Relaxed structures: PtPd

In PtPd, every Pd atom was replaced by Cu, Rh or Ir. Each began in the structure of PtPd, and the atoms and the lattice relaxed within its symmetry.

PtPd (Pmmn), relaxed in r2SCAN (VASP):
{"group": "Pmmn", "origin": 2, "cell": {"a": 2.768, "b": 3.926, "c": 5.563}, "sites": [["Pd", "2a", 0.25, 0.25, 0.8748], ["Pt", "2a", 0.25, 0.25, 0.376]]}

PtPd (Pmmn), relaxed in LDA (GPAW):
{"group": "Pmmn", "origin": 2, "cell": {"a": 2.728, "b": 3.863, "c": 5.468}, "sites": [["Pd", "2a", 0.25, 0.25, 0.8751], ["Pt", "2a", 0.25, 0.25, 0.3754]]}

PtPd (Pmmn), relaxed in SCAN (VASP):
{"group": "Pmmn", "origin": 2, "cell": {"a": 2.735, "b": 3.899, "c": 5.52}, "sites": [["Pd", "2a", 0.25, 0.25, 0.8741], ["Pt", "2a", 0.25, 0.25, 0.3772]]}

PtPd (Pmmn), relaxed in rMS-RPBEl (VASP):
{"group": "Pmmn", "origin": 2, "cell": {"a": 2.753, "b": 3.904, "c": 5.517}, "sites": [["Pd", "2a", 0.25, 0.25, 0.8741], ["Pt", "2a", 0.25, 0.25, 0.3765]]}

PtPd (Pmmn), relaxed in vdW-DF-cx (SIESTA):
{"group": "Pmmn", "origin": 2, "cell": {"a": 2.756, "b": 3.896, "c": 5.527}, "sites": [["Pd", "2a", 0.25, 0.25, 0.8751], ["Pt", "2a", 0.25, 0.25, 0.3753]]}

PtCu (Pmmn), relaxed in r2SCAN (VASP):
{"group": "Pmmn", "origin": 2, "cell": {"a": 2.707, "b": 3.792, "c": 5.311}, "sites": [["Cu", "2a", 0.25, 0.25, 0.8754], ["Pt", "2a", 0.25, 0.25, 0.3584]]}

PtCu (Pmmn), relaxed in LDA (GPAW):
{"group": "Pmmn", "origin": 2, "cell": {"a": 2.665, "b": 3.724, "c": 5.253}, "sites": [["Cu", "2a", 0.25, 0.25, 0.8771], ["Pt", "2a", 0.25, 0.25, 0.3598]]}

PtCu (Pmmn), relaxed in rMS-RPBEl (VASP):
{"group": "Pmmn", "origin": 2, "cell": {"a": 2.683, "b": 3.771, "c": 5.299}, "sites": [["Cu", "2a", 0.25, 0.25, 0.8755], ["Pt", "2a", 0.25, 0.25, 0.3613]]}

PtCu (Pmmn), relaxed in vdW-DF-cx (SIESTA):
{"group": "Pmmn", "origin": 2, "cell": {"a": 2.692, "b": 3.771, "c": 5.326}, "sites": [["Cu", "2a", 0.25, 0.25, 0.878], ["Pt", "2a", 0.25, 0.25, 0.3607]]}

PtRh (Pmmn), relaxed in r2SCAN (VASP):
{"group": "Pmmn", "origin": 2, "cell": {"a": 2.739, "b": 3.867, "c": 5.5}, "sites": [["Pt", "2a", 0.25, 0.25, 0.37], ["Rh", "2a", 0.25, 0.25, 0.8808]]}

PtRh (Pmmn), relaxed in PBEsol (VASP):
{"group": "Pmmn", "origin": 2, "cell": {"a": 2.721, "b": 3.842, "c": 5.457}, "sites": [["Pt", "2a", 0.25, 0.25, 0.3701], ["Rh", "2a", 0.25, 0.25, 0.8804]]}

PtRh (Pmmn), relaxed in LDA (GPAW):
{"group": "Pmmn", "origin": 2, "cell": {"a": 2.704, "b": 3.818, "c": 5.425}, "sites": [["Pt", "2a", 0.25, 0.25, 0.3704], ["Rh", "2a", 0.25, 0.25, 0.8806]]}

PtRh (Pmmn), relaxed in rMS-RPBEl (VASP):
{"group": "Pmmn", "origin": 2, "cell": {"a": 2.725, "b": 3.85, "c": 5.463}, "sites": [["Pt", "2a", 0.25, 0.25, 0.3708], ["Rh", "2a", 0.25, 0.25, 0.8795]]}

PtRh (Pmmn), relaxed in vdW-DF-cx (SIESTA):
{"group": "Pmmn", "origin": 2, "cell": {"a": 2.734, "b": 3.852, "c": 5.479}, "sites": [["Pt", "2a", 0.25, 0.25, 0.3701], ["Rh", "2a", 0.25, 0.25, 0.8805]]}

PtIr (Pmmn), relaxed in r2SCAN (VASP):
{"group": "Pmmn", "origin": 2, "cell": {"a": 2.76, "b": 3.882, "c": 5.527}, "sites": [["Ir", "2a", 0.25, 0.25, 0.8848], ["Pt", "2a", 0.25, 0.25, 0.3715]]}

PtIr (Pmmn), relaxed in LDA (GPAW):
{"group": "Pmmn", "origin": 2, "cell": {"a": 2.724, "b": 3.831, "c": 5.452}, "sites": [["Ir", "2a", 0.25, 0.25, 0.8846], ["Pt", "2a", 0.25, 0.25, 0.3716]]}

PtIr (Pmmn), relaxed in SCAN (VASP):
{"group": "Pmmn", "origin": 2, "cell": {"a": 2.721, "b": 3.827, "c": 5.454}, "sites": [["Ir", "2a", 0.25, 0.25, 0.8865], ["Pt", "2a", 0.25, 0.25, 0.3708]]}

PtIr (Pmmn), relaxed in rMS-RPBEl (VASP):
{"group": "Pmmn", "origin": 2, "cell": {"a": 2.74, "b": 3.854, "c": 5.48}, "sites": [["Ir", "2a", 0.25, 0.25, 0.8843], ["Pt", "2a", 0.25, 0.25, 0.3715]]}

PtIr (Pmmn), relaxed in vdW-DF-cx (SIESTA):
{"group": "Pmmn", "origin": 2, "cell": {"a": 2.753, "b": 3.865, "c": 5.511}, "sites": [["Ir", "2a", 0.25, 0.25, 0.8846], ["Pt", "2a", 0.25, 0.25, 0.3717]]}

PtCu (Pmmn), held on the lattice of PtPd, relaxed in r2SCAN (VASP):
{"group": "Pmmn", "origin": 2, "cell": {"a": 2.769, "b": 3.926, "c": 5.563}, "sites": [["Cu", "2a", 0.25, 0.25, 0.8716], ["Pt", "2a", 0.25, 0.25, 0.3587]]}

PtCu (Pmmn), held on the lattice of PtPd, relaxed in PBEsol (VASP):
{"group": "Pmmn", "origin": 2, "cell": {"a": 2.748, "b": 3.893, "c": 5.509}, "sites": [["Cu", "2a", 0.25, 0.25, 0.8736], ["Pt", "2a", 0.25, 0.25, 0.3619]]}

PtCu (Pmmn), held on the lattice of PtPd, relaxed in LDA (GPAW):
{"group": "Pmmn", "origin": 2, "cell": {"a": 2.728, "b": 3.863, "c": 5.468}, "sites": [["Cu", "2a", 0.25, 0.25, 0.8743], ["Pt", "2a", 0.25, 0.25, 0.3612]]}

PtCu (Pmmn), held on the lattice of PtPd, relaxed in rMS-RPBEl (VASP):
{"group": "Pmmn", "origin": 2, "cell": {"a": 2.753, "b": 3.903, "c": 5.517}, "sites": [["Cu", "2a", 0.25, 0.25, 0.8698], ["Pt", "2a", 0.25, 0.25, 0.3629]]}

PtCu (Pmmn), held on the lattice of PtPd, relaxed in vdW-DF-cx (SIESTA):
{"group": "Pmmn", "origin": 2, "cell": {"a": 2.756, "b": 3.896, "c": 5.528}, "sites": [["Cu", "2a", 0.25, 0.25, 0.8763], ["Pt", "2a", 0.25, 0.25, 0.3626]]}
